Relaxed structures: ZrV2

In ZrV2, every V atom was replaced by Mn, Fe or Mo. Each began in the structure of ZrV2, and the atoms and the lattice relaxed within its symmetry.

ZrFe2 (Fd-3m), held on the lattice of ZrV2, spin-polarized, relaxed in PBEsol (GPAW):
{"group": "Fd-3m", "origin": 2, "cell": {"a": 7.264}, "sites": [["Fe", "16c", 0, 0, 0], ["Zr", "8b", 0.125, 0.125, 0.625]]}

ZrFe2 (Fd-3m), held on the lattice of ZrV2, spin-polarized, relaxed in r2SCAN (VASP):
{"group": "Fd-3m", "origin": 2, "cell": {"a": 7.333}, "sites": [["Fe", "16c", 0, 0, 0], ["Zr", "8b", 0.125, 0.125, 0.625]]}
